Computed properties of InPbTe2 (R-3m)

The starting structure is that of InTe (Fm-3m), with half of the In replaced by Pb in one ordered arrangement.

Structure relaxed by PBE in the program VASP. Relaxed separately: the machine-learned potential PET-OMAD-S.

Computing times, on virtual CPUs of a shared server
Method | k-points | One run
PBE (VASP) | 9×9×9 | 2.1 min on 1 CPU
PET-OMAD-S | n/a | under 1 s on 1 CPU
One run is the wall time to compute the 4-atom cell from scratch, at fixed geometry with those k-points, plus any analysis of its bands, orbitals and charges, which differs between methods.

The density of states is a broadened average over interpolated bands, and can be 20% or more from the value at the Fermi level itself. The Fermi velocity is from interpolated bands, which at times puts it 10 to 20% too low.

The crystal is trigonal (R-3m). Its primitive cell in JSON:
{"lattice_angstrom": [[-4.5113, 0.0, 0.0], [2.2556, -3.9069, 0.0], [2.2556, 1.3023, 7.5314]], "species": ["In", "Te", "Te", "Pb"], "fractional": [[0.0, 0.0, 0.0], [0.4926, 0.7463, 0.2389], [0.5074, 0.2537, 0.7611], [0.0, 0.5, 0.5]]}

Property | PBE | PET-OMAD-S
Formation energy (eV/atom) | −0.321 | −0.322
Volume per atom (Å³) | 33.19 | 30.99
Bulk modulus (GPa) | n/a | 44
Density of states at E_F (states/eV per atom) | 0.52 | n/a
Mean Fermi velocity (10⁵ m/s) | 6.0 | n/a

It has no band gap in PBE, and the states at the Fermi level are mainly Te p and In s.

At 0 K, PET-OMAD-S finds no imaginary vibration in a supercell of 16 atoms.